Relaxed structures: CuCl2

The crystal structure of CuCl2 was changed from P4/mmm to octahedral (1T) or fluorite. The composition was held, and the atoms and the lattice relaxed within each structure's symmetry.

CuCl2 (P4/mmm), unstable to distortion according to a learned potential, relaxed in PBE+D3(BJ) (our DFT code) (doubtful):
{"group": "P4/mmm", "cell": {"a": 4.494, "c": 3.733}, "sites": [["Cl", "2f", 0, 0.5, 0], ["Cu", "1a", 0, 0, 0]]}

CuCl2 (P4/mmm), unstable to distortion according to a learned potential, relaxed in LDA (CP2K):
{"group": "P4/mmm", "cell": {"a": 4.422, "c": 3.554}, "sites": [["Cl", "2f", 0, 0.5, 0], ["Cu", "1a", 0, 0, 0]]}

CuCl2 (P-3m1), spin-polarized, unstable to distortion according to a learned potential, relaxed in PBE+D3(BJ) (our DFT code):
{"group": "P-3m1", "cell": {"a": 3.497, "c": 5.581}, "sites": [["Cl", "2d", "1/3", "2/3", 0.2396], ["Cu", "1a", 0, 0, 0]]}

CuCl2 (P-3m1), spin-polarized, unstable to distortion according to a learned potential, relaxed in LDA (CP2K):
{"group": "P-3m1", "cell": {"a": 3.435, "c": 5.384}, "sites": [["Cl", "2d", "1/3", "2/3", 0.2446], ["Cu", "1a", 0, 0, 0]]}

CuCl2 (Fm-3m), unstable to distortion according to a learned potential, relaxed in PBE+D3(BJ) (our DFT code):
{"group": "Fm-3m", "cell": {"a": 6.093}, "sites": [["Cl", "8c", 0.25, 0.25, 0.25], ["Cu", "4a", 0, 0, 0]]}

CuCl2 (Fm-3m), unstable to distortion according to a learned potential, relaxed in LDA (CP2K):
{"group": "Fm-3m", "cell": {"a": 5.982}, "sites": [["Cl", "8c", 0.25, 0.25, 0.25], ["Cu", "4a", 0, 0, 0]]}
